Relaxed structures: Zn2SnGeN4

In Zn2SnGeN4, every Zn atom was replaced by Mg or Cd. Each began in the structure of Zn2SnGeN4, and the atoms and the lattice relaxed within its symmetry.

Zn2SnGeN4 (I-4), relaxed in WC (GPAW):
{"group": "I-4", "cell": {"a": 4.636, "c": 9.177}, "sites": [["Ge", "2c", 0, 0.5, 0.25], ["N", "8g", 0.232, 0.2614, 0.1321], ["Sn", "2b", 0, 0, 0.5], ["Zn", "2a", 0, 0, 0], ["Zn", "2d", 0, 0.5, 0.75]]}

Zn2SnGeN4 (I-4), relaxed in B3LYP (our DFT code):
{"group": "I-4", "cell": {"a": 4.701, "c": 9.249}, "sites": [["Ge", "2c", 0, 0.5, 0.25], ["N", "8g", 0.2311, 0.268, 0.1324], ["Sn", "2b", 0, 0, 0.5], ["Zn", "2a", 0, 0, 0], ["Zn", "2d", 0, 0.5, 0.75]]}

Zn2SnGeN4 (I-4), relaxed in HSE06 (our DFT code):
{"group": "I-4", "cell": {"a": 4.652, "c": 9.151}, "sites": [["Ge", "2c", 0, 0.5, 0.25], ["N", "8g", 0.2312, 0.2674, 0.1324], ["Sn", "2b", 0, 0, 0.5], ["Zn", "2a", 0, 0, 0], ["Zn", "2d", 0, 0.5, 0.75]]}

Zn2SnGeN4 (I-4), relaxed in LDA (CP2K):
{"group": "I-4", "cell": {"a": 4.588, "c": 9.063}, "sites": [["Ge", "2c", 0, 0.5, 0.25], ["N", "8g", 0.2314, 0.2656, 0.1325], ["Sn", "2b", 0, 0, 0.5], ["Zn", "2a", 0, 0, 0], ["Zn", "2d", 0, 0.5, 0.75]]}

Mg2SnGeN4 (I-4), relaxed in PBEsol (our DFT code):
{"group": "I-4", "cell": {"a": 4.759, "c": 9.076}, "sites": [["Ge", "2c", 0, 0.5, 0.25], ["Mg", "2a", 0, 0, 0], ["Mg", "2d", 0, 0.5, 0.75], ["N", "8g", 0.229, 0.731, 0.3674], ["Sn", "2b", 0, 0, 0.5]]}

Mg2SnGeN4 (I-4), relaxed in B3LYP (our DFT code):
{"group": "I-4", "cell": {"a": 4.767, "c": 9.177}, "sites": [["Ge", "2c", 0, 0.5, 0.25], ["Mg", "2a", 0, 0, 0], ["Mg", "2d", 0, 0.5, 0.75], ["N", "8g", 0.2288, 0.731, 0.3676], ["Sn", "2b", 0, 0, 0.5]]}

Mg2SnGeN4 (I-4), relaxed in LDA (CP2K):
{"group": "I-4", "cell": {"a": 4.725, "c": 8.962}, "sites": [["Ge", "2c", 0, 0.5, 0.25], ["Mg", "2a", 0, 0, 0], ["Mg", "2d", 0, 0.5, 0.75], ["N", "8g", 0.2244, 0.7316, 0.3678], ["Sn", "2b", 0, 0, 0.5]]}

Cd2SnGeN4 (I-4), relaxed in PBEsol (our DFT code):
{"group": "I-4", "cell": {"a": 4.963, "c": 9.209}, "sites": [["Cd", "2a", 0, 0, 0], ["Cd", "2d", 0, 0.5, 0.75], ["Ge", "2c", 0, 0.5, 0.25], ["N", "8g", 0.2024, 0.7323, 0.3673], ["Sn", "2b", 0, 0, 0.5]]}

Cd2SnGeN4 (I-4), relaxed in WC (GPAW):
{"group": "I-4", "cell": {"a": 4.962, "c": 9.218}, "sites": [["Cd", "2a", 0, 0, 0], ["Cd", "2d", 0, 0.5, 0.75], ["Ge", "2c", 0, 0.5, 0.25], ["N", "8g", 0.2032, 0.7334, 0.3678], ["Sn", "2b", 0, 0, 0.5]]}

Cd2SnGeN4 (I-4), relaxed in B3LYP (our DFT code):
{"group": "I-4", "cell": {"a": 5.028, "c": 9.304}, "sites": [["Cd", "2a", 0, 0, 0], ["Cd", "2d", 0, 0.5, 0.75], ["Ge", "2c", 0, 0.5, 0.25], ["N", "8g", 0.1978, 0.7325, 0.3675], ["Sn", "2b", 0, 0, 0.5]]}

Cd2SnGeN4 (I-4), relaxed in HSE06 (our DFT code):
{"group": "I-4", "cell": {"a": 4.979, "c": 9.171}, "sites": [["Cd", "2a", 0, 0, 0], ["Cd", "2d", 0, 0.5, 0.75], ["Ge", "2c", 0, 0.5, 0.25], ["N", "8g", 0.1986, 0.7328, 0.3676], ["Sn", "2b", 0, 0, 0.5]]}

Cd2SnGeN4 (I-4), relaxed in LDA (CP2K):
{"group": "I-4", "cell": {"a": 4.922, "c": 9.08}, "sites": [["Cd", "2a", 0, 0, 0], ["Cd", "2d", 0, 0.5, 0.75], ["Ge", "2c", 0, 0.5, 0.25], ["N", "8g", 0.1983, 0.7328, 0.3676], ["Sn", "2b", 0, 0, 0.5]]}

Cd2SnGeN4 (I-4), held on the lattice of Zn2SnGeN4, relaxed in r2SCAN (our DFT code):
{"group": "I-4", "cell": {"a": 4.647, "c": 9.166}, "sites": [["Cd", "2a", 0, 0, 0], ["Cd", "2d", 0, 0.5, 0.75], ["Ge", "2c", 0, 0.5, 0.25], ["N", "8g", 0.2043, 0.7325, 0.367], ["Sn", "2b", 0, 0, 0.5]]}

Cd2SnGeN4 (I-4), held on the lattice of Zn2SnGeN4, relaxed in PBEsol (our DFT code):
{"group": "I-4", "cell": {"a": 4.635, "c": 9.171}, "sites": [["Cd", "2a", 0, 0, 0], ["Cd", "2d", 0, 0.5, 0.75], ["Ge", "2c", 0, 0.5, 0.25], ["N", "8g", 0.2072, 0.7326, 0.3671], ["Sn", "2b", 0, 0, 0.5]]}

Cd2SnGeN4 (I-4), held on the lattice of Zn2SnGeN4, relaxed in B3LYP (our DFT code):
{"group": "I-4", "cell": {"a": 4.701, "c": 9.249}, "sites": [["Cd", "2a", 0, 0, 0], ["Cd", "2d", 0, 0.5, 0.75], ["Ge", "2c", 0, 0.5, 0.25], ["N", "8g", 0.203, 0.7327, 0.3672], ["Sn", "2b", 0, 0, 0.5]]}

Cd2SnGeN4 (I-4), held on the lattice of Zn2SnGeN4, relaxed in HSE06 (our DFT code):
{"group": "I-4", "cell": {"a": 4.652, "c": 9.151}, "sites": [["Cd", "2a", 0, 0, 0], ["Cd", "2d", 0, 0.5, 0.75], ["Ge", "2c", 0, 0.5, 0.25], ["N", "8g", 0.2041, 0.7329, 0.3673], ["Sn", "2b", 0, 0, 0.5]]}

Cd2SnGeN4 (I-4), held on the lattice of Zn2SnGeN4, relaxed in LDA (CP2K):
{"group": "I-4", "cell": {"a": 4.588, "c": 9.063}, "sites": [["Cd", "2a", 0, 0, 0], ["Cd", "2d", 0, 0.5, 0.75], ["Ge", "2c", 0, 0.5, 0.25], ["N", "8g", 0.2019, 0.7332, 0.3674], ["Sn", "2b", 0, 0, 0.5]]}
